Relaxed structures: LiNbO2

In LiNbO2, one Nb atom in 8 was replaced by Mg, Sc or Cu. All runs used one cell of 32 atoms, in which the atoms and the lattice relaxed.

Mg substituting for Nb in LiNbO2 (P63/mmc), 1 in 8, spin-polarized, relaxed in r2SCAN (VASP):
{"group": "P-6m2", "cell": {"a": 5.821, "c": 10.345}, "sites": [["Li", "2h", "1/3", "2/3", 0.2492], ["Li", "6n", 0.3296, 0.1648, 0.248], ["Mg", "1a", 0, 0, 0], ["Nb", "1f", "2/3", "1/3", 0.5], ["Nb", "3j", 0.008, 0.504, 0], ["Nb", "3k", 0.1667, 0.3334, 0.5], ["O", "2g", 0, 0, 0.3723], ["O", "2i", "2/3", "1/3", 0.1257], ["O", "6n", 0.0001, 0.5001, 0.3724], ["O", "6n", 0.167, 0.3339, 0.1235]]}

Mg substituting for Nb in LiNbO2 (P63/mmc), 1 in 8, spin-polarized, relaxed in PBEsol (Quantum ESPRESSO) (doubtful):
{"group": "P-6m2", "cell": {"a": 5.805, "c": 10.306}, "sites": [["Li", "2h", "1/3", "2/3", 0.2475], ["Li", "6n", 0.3283, 0.1641, 0.2465], ["Mg", "1a", 0, 0, 0], ["Nb", "1f", "2/3", "1/3", 0.5], ["Nb", "3j", 0.0058, 0.5029, 0], ["Nb", "3k", 0.1668, 0.3335, 0.5], ["O", "2g", 0, 0, 0.3731], ["O", "2i", "2/3", "1/3", 0.1258], ["O", "6n", 0.0001, 0.5, 0.3733], ["O", "6n", 0.1677, 0.3353, 0.1236]]}

Sc substituting for Nb in LiNbO2 (P63/mmc), 1 in 8, spin-polarized, relaxed in r2SCAN (VASP):
{"group": "P-6m2", "cell": {"a": 5.846, "c": 10.358}, "sites": [["Li", "2h", "1/3", "2/3", 0.2478], ["Li", "6n", 0.3322, 0.1661, 0.2476], ["Nb", "1f", "2/3", "1/3", 0.5], ["Nb", "3j", 0.0045, 0.5022, 0], ["Nb", "3k", 0.1667, 0.3334, 0.5], ["O", "2g", 0, 0, 0.3732], ["O", "2i", "2/3", "1/3", 0.1265], ["O", "6n", 0.1692, 0.3383, 0.1256], ["O", "6n", 0.5001, 0.0001, 0.3734], ["Sc", "1a", 0, 0, 0]]}

Sc substituting for Nb in LiNbO2 (P63/mmc), 1 in 8, spin-polarized, relaxed in PBEsol (Quantum ESPRESSO) (doubtful):
{"group": "P-6m2", "cell": {"a": 5.821, "c": 10.323}, "sites": [["Li", "2h", "1/3", "2/3", 0.2465], ["Li", "6n", 0.3324, 0.1662, 0.2476], ["Nb", "1f", "2/3", "1/3", 0.5], ["Nb", "3j", 0.0032, 0.5016, 0], ["Nb", "3k", 0.1667, 0.3334, 0.5], ["O", "2g", 0, 0, 0.3735], ["O", "2i", "2/3", "1/3", 0.1264], ["O", "6n", 0.1696, 0.3391, 0.125], ["O", "6n", 0.5001, 0.0001, 0.3738], ["Sc", "1a", 0, 0, 0]]}

Cu substituting for Nb in LiNbO2 (P63/mmc), 1 in 8, relaxed in r2SCAN (VASP):
{"group": "P-6m2", "cell": {"a": 5.813, "c": 10.354}, "sites": [["Cu", "1a", 0, 0, 0], ["Li", "2h", "1/3", "2/3", 0.2513], ["Li", "6n", 0.3271, 0.1636, 0.2477], ["Nb", "1f", "2/3", "1/3", 0.5], ["Nb", "3j", 0.0121, 0.506, 0], ["Nb", "3k", 0.1667, 0.3335, 0.5], ["O", "2g", 0, 0, 0.3717], ["O", "2i", "2/3", "1/3", 0.1239], ["O", "6n", 0.1735, 0.3469, 0.126], ["O", "6n", 0.5001, 0.0003, 0.3724]]}

Cu substituting for Nb in LiNbO2 (P63/mmc), 1 in 8, relaxed in PBEsol (Quantum ESPRESSO):
{"group": "P-6m2", "cell": {"a": 5.791, "c": 10.322}, "sites": [["Cu", "1a", 0, 0, 0], ["Li", "2h", "1/3", "2/3", 0.2509], ["Li", "6n", 0.327, 0.1635, 0.2466], ["Nb", "1f", "2/3", "1/3", 0.5], ["Nb", "3j", 0.0106, 0.5053, 0], ["Nb", "3k", 0.1667, 0.3335, 0.5], ["O", "2g", 0, 0, 0.3724], ["O", "2i", "2/3", "1/3", 0.1242], ["O", "6n", 0.1737, 0.3474, 0.1262], ["O", "6n", 0.5001, 0.0003, 0.3732]]}
